Relaxed structures: ZrRuIrAl

In ZrRuIrAl, a fraction x of the Al atoms was replaced by In. Every composition used one cell of 12 atoms with 3 of these sites, and the atoms and the lattice relaxed.

ZrRuIrAl (Imm2), relaxed in r2SCAN:
{"group": "Imm2", "cell": {"a": 4.442, "b": 4.443, "c": 6.282}, "sites": [["Al", "2a", 0, 0, 0.5], ["Ir", "2b", 0, 0.5, 0.75], ["Ru", "2b", 0, 0.5, 0.25], ["Zr", "2a", 0, 0, 0]]}

ZrRuIrAl (Imm2), relaxed in PBEsol:
{"group": "Imm2", "cell": {"a": 4.419, "b": 4.421, "c": 6.25}, "sites": [["Al", "2a", 0, 0, 0.5], ["Ir", "2b", 0, 0.5, 0.25], ["Ru", "2b", 0, 0.5, 0.75], ["Zr", "2a", 0, 0, 0]]}

ZrRuIrAl (started in Imm2), relaxed in HSE06:
{"group": "F-43m", "cell": {"a": 6.259}, "sites": [["Al", "4b", 0, 0, 0.5], ["Ir", "4d", 0.25, 0.25, 0.75], ["Ru", "4c", 0.25, 0.25, 0.25], ["Zr", "4a", 0, 0, 0]]}

Zr3Ru3Ir3Al2In (Imm2), relaxed in PBEsol:
{"group": "Imm2", "cell": {"a": 4.459, "b": 13.376, "c": 6.319}, "sites": [["Al", "4d", 0, 0.1678, 0.5001], ["In", "2b", 0, 0.5, 0.4999], ["Ir", "2a", 0, 0, 0.7377], ["Ir", "4d", 0, 0.3293, 0.7559], ["Ru", "2a", 0, 0, 0.2611], ["Ru", "4d", 0, 0.3298, 0.2446], ["Zr", "2b", 0, 0.5, 0.9991], ["Zr", "4d", 0, 0.1653, 0.0005]]}

Zr3Ru3Ir3Al2In (Imm2), relaxed in HSE06:
{"group": "Imm2", "cell": {"a": 4.467, "b": 13.398, "c": 6.329}, "sites": [["Al", "4d", 0, 0.1676, 0.5001], ["In", "2b", 0, 0.5, 0.4998], ["Ir", "2a", 0, 0, 0.7384], ["Ir", "4d", 0, 0.3296, 0.7555], ["Ru", "2a", 0, 0, 0.2604], ["Ru", "4d", 0, 0.3299, 0.245], ["Zr", "2b", 0, 0.5, 0.9993], ["Zr", "4d", 0, 0.1658, 0.0004]]}

Zr3Ru3Ir3AlIn2 (Imm2), relaxed in PBEsol:
{"group": "Imm2", "cell": {"a": 4.5, "b": 13.494, "c": 6.379}, "sites": [["Al", "2b", 0, 0.5, 0.5], ["In", "4d", 0, 0.1656, 0.5], ["Ir", "2a", 0, 0, 0.7633], ["Ir", "4d", 0, 0.3384, 0.7426], ["Ru", "2a", 0, 0, 0.2379], ["Ru", "4d", 0, 0.3379, 0.2567], ["Zr", "2b", 0, 0.5, 0.0009], ["Zr", "4d", 0, 0.1683, 0.9996]]}

Zr3Ru3Ir3AlIn2 (Imm2), relaxed in HSE06:
{"group": "Imm2", "cell": {"a": 4.51, "b": 13.526, "c": 6.391}, "sites": [["Al", "2b", 0, 0.5, 0.5001], ["In", "4d", 0, 0.1658, 0.5], ["Ir", "2a", 0, 0, 0.7624], ["Ir", "4d", 0, 0.3381, 0.7431], ["Ru", "2a", 0, 0, 0.2387], ["Ru", "4d", 0, 0.3377, 0.2562], ["Zr", "2b", 0, 0.5, 0.0007], ["Zr", "4d", 0, 0.1676, 0.9997]]}

ZrRuIrIn (I-4m2), relaxed in r2SCAN:
{"group": "I-4m2", "cell": {"a": 4.572, "c": 6.463}, "sites": [["In", "2b", 0, 0, 0.5], ["Ir", "2d", 0, 0.5, 0.75], ["Ru", "2c", 0, 0.5, 0.25], ["Zr", "2a", 0, 0, 0]]}

ZrRuIrIn (I-4m2), relaxed in PBEsol:
{"group": "I-4m2", "cell": {"a": 4.545, "c": 6.423}, "sites": [["In", "2b", 0, 0, 0.5], ["Ir", "2d", 0, 0.5, 0.75], ["Ru", "2c", 0, 0.5, 0.25], ["Zr", "2a", 0, 0, 0]]}

ZrRuIrIn (started in I-4m2), relaxed in HSE06:
{"group": "Imm2", "cell": {"a": 4.555, "b": 4.556, "c": 6.441}, "sites": [["In", "2a", 0, 0, 0.5], ["Ir", "2b", 0, 0.5, 0.75], ["Ru", "2b", 0, 0.5, 0.25], ["Zr", "2a", 0, 0, 0]]}
